Relaxed structures: FePt6Zn

In FePt6Zn, every Zn atom was replaced by Ag, Cd or Hg. Each began in the structure of FePt6Zn, and the atoms and the lattice relaxed within its symmetry.

FePt6Zn (P4/mmm), spin-polarized, relaxed in PBEsol (VASP) (doubtful):
{"group": "P4/mmm", "cell": {"a": 3.865, "c": 7.715}, "sites": [["Fe", "1a", 0, 0, 0], ["Pt", "1c", 0.5, 0.5, 0], ["Pt", "1d", 0.5, 0.5, 0.5], ["Pt", "4i", 0, 0.5, 0.2461], ["Zn", "1b", 0, 0, 0.5]]}

FePt6Hg (P4/mmm), held on the lattice of FePt6Zn, spin-polarized, relaxed in PBEsol (VASP) (doubtful):
{"group": "P4/mmm", "cell": {"a": 3.866, "c": 7.715}, "sites": [["Fe", "1a", 0, 0, 0], ["Hg", "1b", 0, 0, 0.5], ["Pt", "1c", 0.5, 0.5, 0], ["Pt", "1d", 0.5, 0.5, 0.5], ["Pt", "4i", 0, 0.5, 0.2355]]}
